Relaxed structures: La2Ir4InAs3

One point defect at a time was put into La2Ir4InAs3: As vacancy (5-fold site); As interstitial; He interstitial. The perfect cell has 30 atoms. Its lattice was held, and the atoms relaxed.

La2Ir4InAs3 (P-4m2), relaxed in r2SCAN:
{"group": "P-4m2", "cell": {"a": 4.19, "c": 10.993}, "sites": [["As", "1d", 0, 0, 0.5], ["As", "2g", 0, 0.5, 0.1283], ["In", "1c", 0.5, 0.5, 0.5], ["Ir", "1a", 0, 0, 0], ["Ir", "1b", 0.5, 0.5, 0], ["Ir", "2g", 0, 0.5, 0.3462], ["La", "2g", 0, 0.5, 0.7569]]}

La2Ir4InAs3 (P-4m2), relaxed in PBEsol:
{"group": "P-4m2", "cell": {"a": 4.156, "c": 10.94}, "sites": [["As", "1d", 0, 0, 0.5], ["As", "2g", 0, 0.5, 0.1288], ["In", "1c", 0.5, 0.5, 0.5], ["Ir", "1a", 0, 0, 0], ["Ir", "1b", 0.5, 0.5, 0], ["Ir", "2g", 0, 0.5, 0.3467], ["La", "2g", 0, 0.5, 0.7573]]}

A neutral As vacancy (5-fold site) in La2Ir4InAs3 (P-4m2), 30-atom cell, relaxed in r2SCAN:
29
Lattice="4.1903 4.1903 0 -8.3805 4.1903 0 0 0 10.9925" pbc="T T T"
Ir -0.003 0.11 0.014
Ir -1.988 2.092 0.029
Ir 1.988 2.099 0.029
Ir 0.003 4.08 0.014
Ir -4.19 4.19 0.035
Ir -2.095 6.285 0.047
As -6.301 4.216 1.386
As -2.08 4.165 1.386
As 2.095 4.19 1.358
La -4.184 6.305 2.574
La -0.007 6.265 2.574
La 0 2.095 2.788
Ir -6.29 4.159 3.79
Ir -2.09 4.222 3.79
Ir 2.095 4.19 3.782
In -2.316 2.096 5.461
As -4.19 4.19 5.456
As -0.044 4.247 5.463
In -6.064 6.285 5.461
In -2.095 6.285 5.55
As -4.147 8.323 5.463
Ir 0 2.095 6.604
Ir -0.063 6.238 7.366
Ir -4.127 6.333 7.366
La 2.095 4.19 8.335
La -2.045 4.088 8.367
La -6.336 4.293 8.367
As 0.045 6.225 9.739
As -4.235 6.346 9.739

A neutral As vacancy (5-fold site) in La2Ir4InAs3 (P-4m2), 30-atom cell, relaxed in PBEsol:
29
Lattice="4.1558 4.1558 0 -8.3117 4.1558 0 0 0 10.9403" pbc="T T T"
Ir -0.002 0.118 0.005
Ir -1.963 2.076 0.018
Ir 1.963 2.08 0.018
Ir 0.002 4.038 0.005
Ir -4.156 4.156 0.028
Ir -2.078 6.234 0.037
As -2.066 4.135 1.384
As -6.246 4.176 1.384
As 2.078 4.156 1.355
La -0.001 6.215 2.56
La -4.155 6.253 2.56
La 0 2.078 2.762
Ir -6.242 4.128 3.776
Ir -2.07 4.184 3.776
Ir 2.078 4.156 3.766
In -2.268 2.078 5.437
As -4.156 4.156 5.446
As -0.035 4.197 5.438
In -6.044 6.234 5.437
As -4.121 8.27 5.438
In -2.078 6.234 5.518
Ir 0 2.078 6.669
Ir -0.052 6.19 7.311
Ir -4.104 6.278 7.311
La -2.04 4.069 8.324
La -6.272 4.243 8.324
La 2.078 4.156 8.303
As 0.047 6.174 9.681
As -4.202 6.293 9.681

A neutral As interstitial in La2Ir4InAs3 (P-4m2), 30-atom cell, relaxed in r2SCAN:
{"group": "C2", "cell": {"a": 17.778, "b": 5.926, "c": 10.993, "beta": 90.0}, "sites": [["As", "4c", 0.0064, 0.2852, 0.1049], ["As", "4c", 0.0838, 0.5623, 0.6188], ["As", "4c", 0.0852, 0.0664, 0.3719], ["As", "4c", 0.1703, 0.8391, 0.9694], ["As", "4c", 0.2486, 0.5825, 0.3653], ["In", "2a", 0, 0.7965, 0], ["In", "4c", 0.1593, 0.3331, 0.002], ["Ir", "2b", 0, 0.3058, 0.5], ["Ir", "2b", 0, 0.8206, 0.5], ["Ir", "4c", 0.0873, 0.5861, 0.8353], ["Ir", "4c", 0.1058, 0.9991, 0.1511], ["Ir", "4c", 0.1695, 0.8241, 0.4994], ["Ir", "4c", 0.1698, 0.3186, 0.4974], ["Ir", "4c", 0.233, 0.6363, 0.142], ["La", "4c", 0.0841, 0.5712, 0.2783], ["La", "4c", 0.09, 0.0551, 0.7265], ["La", "4c", 0.2464, 0.5917, 0.7393]]}

A neutral As interstitial in La2Ir4InAs3 (P-4m2), 30-atom cell, relaxed in PBEsol:
{"group": "C2", "cell": {"a": 17.632, "b": 5.877, "c": 10.94, "beta": 90.0}, "sites": [["As", "4c", 0.0071, 0.2854, 0.1057], ["As", "4c", 0.0839, 0.5624, 0.6189], ["As", "4c", 0.0851, 0.0664, 0.3703], ["As", "4c", 0.1713, 0.8406, 0.9672], ["As", "4c", 0.2488, 0.5826, 0.3646], ["In", "2a", 0, 0.7974, 0], ["In", "4c", 0.1585, 0.334, 0.003], ["Ir", "2b", 0, 0.3055, 0.5], ["Ir", "2b", 0, 0.8211, 0.5], ["Ir", "4c", 0.0869, 0.5859, 0.8351], ["Ir", "4c", 0.1065, 0.9949, 0.1506], ["Ir", "4c", 0.1694, 0.8245, 0.4995], ["Ir", "4c", 0.1697, 0.3185, 0.497], ["Ir", "4c", 0.2336, 0.6369, 0.1421], ["La", "4c", 0.0843, 0.5703, 0.2792], ["La", "4c", 0.0898, 0.0559, 0.7261], ["La", "4c", 0.2462, 0.5921, 0.7383]]}

A neutral He interstitial in La2Ir4InAs3 (P-4m2), 30-atom cell, relaxed in r2SCAN:
31
Lattice="4.1903 4.1903 0 -8.3805 4.1903 0 0 0 10.9925" pbc="T T T"
Ir -4.149 4.196 0.004
Ir 4.149 4.184 0.004
As -6.285 4.19 1.337
As -2.066 4.172 1.434
As 2.066 4.209 1.434
La -4.207 2.122 2.642
La 0.017 2.068 2.642
La -4.19 6.285 2.647
Ir -6.285 4.19 3.716
Ir -2.085 4.145 3.821
Ir 2.085 4.235 3.821
In 2.088 2.111 5.438
As -4.135 4.186 5.413
As 4.135 4.195 5.413
In -2.088 6.27 5.438
In -2.095 2.095 5.533
As 0 4.19 5.484
He -6.285 4.19 6.512
Ir -4.19 6.285 7.125
Ir 0.026 2.083 7.181
Ir -0.026 6.297 7.181
La -2.094 4.193 8.28
La 2.094 4.187 8.28
La -6.285 4.19 8.627
As -4.19 6.285 9.538
As -0.012 2.107 9.573
As 0.012 6.273 9.573
Ir -2.095 2.095 10.982
Ir 2.103 2.138 10.988
Ir 0 4.19 10.966
Ir -2.103 6.242 10.988

A neutral He interstitial in La2Ir4InAs3 (P-4m2), 30-atom cell, relaxed in PBEsol:
31
Lattice="4.1558 4.1558 0 -8.3117 4.1558 0 0 0 10.9403" pbc="T T T"
Ir -4.116 4.161 0.003
Ir 4.116 4.151 0.003
As -6.234 4.156 1.339
As -2.051 4.137 1.429
As 2.051 4.174 1.429
La -4.174 2.102 2.626
La 0.018 2.054 2.626
La -4.156 6.234 2.629
Ir -6.234 4.156 3.711
Ir -2.066 4.099 3.804
Ir 2.066 4.213 3.804
In 2.078 2.102 5.403
As -4.114 4.147 5.392
As 4.114 4.165 5.392
In -2.078 6.21 5.403
In -2.078 2.078 5.518
As 0 4.156 5.468
He -6.234 4.156 6.487
Ir 0.036 2.063 7.138
Ir -4.156 6.234 7.087
Ir -0.036 6.249 7.138
La -2.079 4.158 8.245
La 2.079 4.153 8.245
La -6.234 4.156 8.585
As -0.01 2.088 9.52
As -4.156 6.234 9.49
As 0.01 6.224 9.52
Ir -2.078 2.078 10.928
Ir 2.085 2.119 10.937
Ir 0 4.156 10.915
Ir -2.085 6.193 10.937
